Crystal record: IrPtGe4 (I41/amd)

The starting structure is a calculated one from the Alexandria database (agm005766188).

The geometry is from r2SCAN (our DFT code, 500 eV cutoff) under symmetry constraints. Values from PBEsol (our DFT code) and the machine-learned potential PET-OMAD-S follow a separate relaxation.

Computing times, on virtual CPUs of a shared AMD EPYC server
Method | k-points | One run
r2SCAN (our DFT code) | 7×7×7 | 95 s on 1 CPU
r2SCAN (GPAW) | 7×7×7 | not given
PBEsol (our DFT code) | 7×7×7 | 59 s on 1 CPU
r2SCAN-L (VASP) | 7×7×7 | not given
r2SCAN+rVV10+SOC (our DFT code) | 7×7×7 | 2.2 min on 4 CPUs
HSE06 (our DFT code) | 7×7×7 | 49 s on 16 CPUs
PET-OMAD-S | n/a | under 1 s on 1 CPU
One run is the wall time to compute the 12-atom cell from scratch, at fixed geometry with those k-points, plus any analysis of its bands, orbitals and charges, which differs between methods.

The density of states is a broadened average over interpolated bands, and can be 20% or more from the value at the Fermi level itself.

The crystal is tetragonal, I41/amd (No. 141, origin choice 1), with a = 5.952 Å, c = 11.913 Å. Its sites are Ge 16f (0.255, 1/4, 0.1250); Ir 4b (0, 0, 1/2); Pt 4a (0, 0, 0).

At 0 K, PBEsol finds no imaginary vibration at the zone centre.

Formation energy (eV/atom): r2SCAN gives −0.273, PBEsol gives −0.332, PET-OMAD-S gives −0.317
Volume per atom (Å³): r2SCAN gives 17.59, PBEsol gives 17.46, PET-OMAD-S gives 17.43
Bulk modulus (GPa): PBEsol gives 147, PET-OMAD-S gives 129
Density of states within 0.4 eV of E_F (states/eV per atom): r2SCAN gives 0.24, PBEsol gives 0.28
Shear modulus (GPa): PBEsol gives 24, PET-OMAD-S gives 19
Debye temperature from elasticity (K): PBEsol gives 196, PET-OMAD-S gives 173
Highest phonon at Γ (cm⁻¹): PBEsol gives 227, PET-OMAD-S gives 226

It has no band gap in r2SCAN. It has none in HSE06 either.